Computed properties of NbCoP (P-62m)

The starting structure is a calculated one from the Open Quantum Materials Database.

Structure relaxed by r2SCAN in our DFT code. Relaxed separately: PBEsol (our DFT code).

Computing times, on virtual CPUs of a shared AMD EPYC server
Method | k-points | One run
r2SCAN (our DFT code) | 6×6×8 | 55 s on 1 CPU
PBEsol (our DFT code) | 6×6×8 | 27 s on 1 CPU
TPSS (VASP) | 6×6×8 | not given
HSE06 (our DFT code) | 6×6×8 | 56 s on 6 CPUs
PBEsol+DMFT (w2dynamics) | 12×8×8 | not given
One run is the wall time to compute the 9-atom cell from scratch, at fixed geometry with those k-points, plus any analysis of its bands, orbitals and charges, which differs between methods. DMFT's k-points and times are for primitive cells, which can have fewer atoms, and one run covers its bands and all the iterations of its loop.

The properties listed below are for a state with no moment on Co. The formation energy's elemental references include orthorhombic P. The resistivity is only the part that phonons cause in a perfect, ordered crystal, by the Boltzmann equation with harmonic phonons and no thermal expansion. In tests, half of 74 compounds measured 1.1 to 2 times r2SCAN's value, or 1.2 to 2.1 times PBEsol's, in part from their defects. A quarter measured more, carbides often several times as much, and a few about a third less than was computed. With a mean free path under about 3 nm a real metal's resistivity begins to saturate. That is left out, and may be why PBEsol puts titanium's and vanadium's about 25% high. Vanadium's is 60% high in r2SCAN, which makes its coupling too strong. The mean over directions is the inverse of the mean conductivity, and is near a polycrystal's value.

{"space_group": "P-62m (No. 189)", "abc_angstrom": [6.032, 6.032, 3.632], "angles": [90, 90, 120], "sites": [["P", "1a", 0, 0, 0], ["P", "2d", 0.3333, 0.6667, 0.5], ["Co", "3g", 0, 0.7416, 0.5], ["Nb", "3f", 0, 0.4073, 0]]}

Property | Method and value
Formation energy (eV/atom) | r2SCAN gives −0.802, PBEsol gives −0.943
Volume per atom (Å³) | r2SCAN gives 12.71, PBEsol gives 12.52
Resistivity from phonons at 300 K (mean over directions), in μΩ cm | r2SCAN gives 97.9, PBEsol gives 91.8
Bulk modulus (GPa) | PBEsol gives 252

It has no band gap in r2SCAN, and the states at the Fermi level are mainly Nb d and Co d. It has none in HSE06 either. Dynamical mean-field theory (PBEsol+DMFT in w2dynamics; U = 7.3 eV and J = 0.88 eV on Co d; U = 3 eV and J = 0.48 eV on Nb d; a static U of 2 eV on P p) describes the paramagnet at 600 K. Such results depend on U and J, and some true Mott insulators stay metals. The paramagnet is a Fermi liquid. It has a mass enhancement of 1.2 and no large unscreened d moment.

At 0 K, r2SCAN finds no imaginary vibration in a supercell of 144 atoms.